Relaxed structures: Ti5Ru3

The outermost plane of Ru on both faces of a (110) film of Ti5Ru3 was replaced by Mn, Fe or Ni. The film has 32 atoms in its cell. They relaxed, at the in-plane lattice that an earlier step gave it.

A (110) film of Ti5Ru3, about 9 Å thick, relaxed in PBEsol:
32
Lattice="12.5517 0 0 0 4.3129 0 0 0 19.4693" pbc="T T F"
Ti 0 2.156 6.506
Ti 2.916 2.156 6.532
Ti 9.635 2.156 6.532
Ru 1.538 0 6.633
Ti 4.852 0 6.56
Ti 7.7 0 6.56
Ru 11.014 0 6.633
Ru 6.276 2.156 6.622
Ti 0 0 8.646
Ti 3.033 0 8.637
Ti 9.519 0 8.637
Ti 4.748 2.156 8.642
Ti 7.804 2.156 8.642
Ru 6.276 0 8.653
Ru 1.544 2.156 8.656
Ru 11.008 2.156 8.656
Ru 1.544 0 10.814
Ti 4.748 0 10.828
Ti 7.804 0 10.828
Ru 11.008 0 10.814
Ti 0 2.156 10.824
Ti 3.033 2.156 10.832
Ru 6.276 2.156 10.816
Ti 9.519 2.156 10.832
Ru 6.276 0 12.847
Ru 1.538 2.156 12.837
Ru 11.014 2.156 12.837
Ti 2.916 0 12.937
Ti 9.635 0 12.937
Ti 4.852 2.156 12.91
Ti 7.7 2.156 12.91
Ti 0 0 12.963

A (110) film of Ti5Ru3, about 9 Å thick, with Mn for the outermost Ru, relaxed in PBEsol:
32
Lattice="12.5517 0 0 0 4.3129 0 0 0 19.4633" pbc="T T F"
Ti 4.879 0 6.577
Ti 7.673 0 6.577
Ti 0 2.156 6.59
Ti 2.867 2.156 6.567
Ti 9.685 2.156 6.567
Mn 1.501 0 6.697
Mn 11.05 0 6.697
Mn 6.276 2.156 6.698
Ti 0 0 8.613
Ti 2.995 0 8.595
Ti 9.556 0 8.595
Ti 4.787 2.156 8.598
Ti 7.764 2.156 8.598
Ru 6.276 0 8.664
Ru 1.557 2.156 8.666
Ru 10.995 2.156 8.666
Ru 1.557 0 10.797
Ru 10.995 0 10.797
Ru 6.276 2.156 10.799
Ti 4.787 0 10.865
Ti 7.764 0 10.865
Ti 0 2.156 10.85
Ti 2.995 2.156 10.869
Ti 9.556 2.156 10.869
Mn 6.276 0 12.765
Mn 1.501 2.156 12.766
Mn 11.05 2.156 12.766
Ti 0 0 12.873
Ti 2.867 0 12.897
Ti 9.685 0 12.897
Ti 4.879 2.156 12.886
Ti 7.673 2.156 12.886

A (110) film of Ti5Ru3, about 9 Å thick, with Fe for the outermost Ru, relaxed in PBEsol:
32
Lattice="12.5517 0 0 0 4.3129 0 0 0 19.4633" pbc="T T F"
Ti 4.888 0 6.588
Ti 7.664 0 6.588
Ti 0 2.156 6.555
Ti 2.845 2.156 6.57
Ti 9.707 2.156 6.57
Fe 6.276 2.156 6.738
Fe 1.503 0 6.757
Fe 11.049 0 6.757
Ti 0 0 8.616
Ti 3.007 0 8.616
Ti 9.545 0 8.616
Ti 4.765 2.156 8.619
Ti 7.787 2.156 8.619
Ru 6.276 0 8.654
Ru 1.544 2.156 8.659
Ru 11.007 2.156 8.659
Ru 1.544 0 10.805
Ti 4.765 0 10.844
Ti 7.787 0 10.844
Ru 11.007 0 10.805
Ti 0 2.156 10.847
Ti 3.007 2.156 10.848
Ru 6.276 2.156 10.81
Ti 9.545 2.156 10.848
Fe 6.276 0 12.725
Fe 1.503 2.156 12.707
Fe 11.049 2.156 12.707
Ti 0 0 12.908
Ti 2.845 0 12.893
Ti 9.707 0 12.893
Ti 4.888 2.156 12.876
Ti 7.664 2.156 12.876

A (110) film of Ti5Ru3, about 9 Å thick, with Ni for the outermost Ru, relaxed in PBEsol:
32
Lattice="12.5517 0 0 0 4.3129 0 0 0 19.4633" pbc="T T F"
Ti 0 2.156 6.501
Ti 4.862 0 6.613
Ti 7.689 0 6.613
Ti 2.872 2.156 6.596
Ti 9.68 2.156 6.596
Ni 1.442 0 6.726
Ni 11.109 0 6.726
Ni 6.276 2.156 6.7
Ti 3.047 0 8.631
Ru 6.276 0 8.649
Ti 9.504 0 8.631
Ru 1.511 2.156 8.638
Ti 4.72 2.156 8.629
Ti 7.832 2.156 8.629
Ru 11.04 2.156 8.638
Ti 0 0 8.677
Ru 1.511 0 10.826
Ti 4.72 0 10.834
Ti 7.832 0 10.834
Ru 11.04 0 10.826
Ti 0 2.156 10.787
Ti 3.047 2.156 10.833
Ru 6.276 2.156 10.815
Ti 9.504 2.156 10.833
Ni 1.442 2.156 12.737
Ni 11.109 2.156 12.737
Ni 6.276 0 12.763
Ti 2.872 0 12.867
Ti 9.68 0 12.867
Ti 4.862 2.156 12.85
Ti 7.689 2.156 12.85
Ti 0 0 12.962
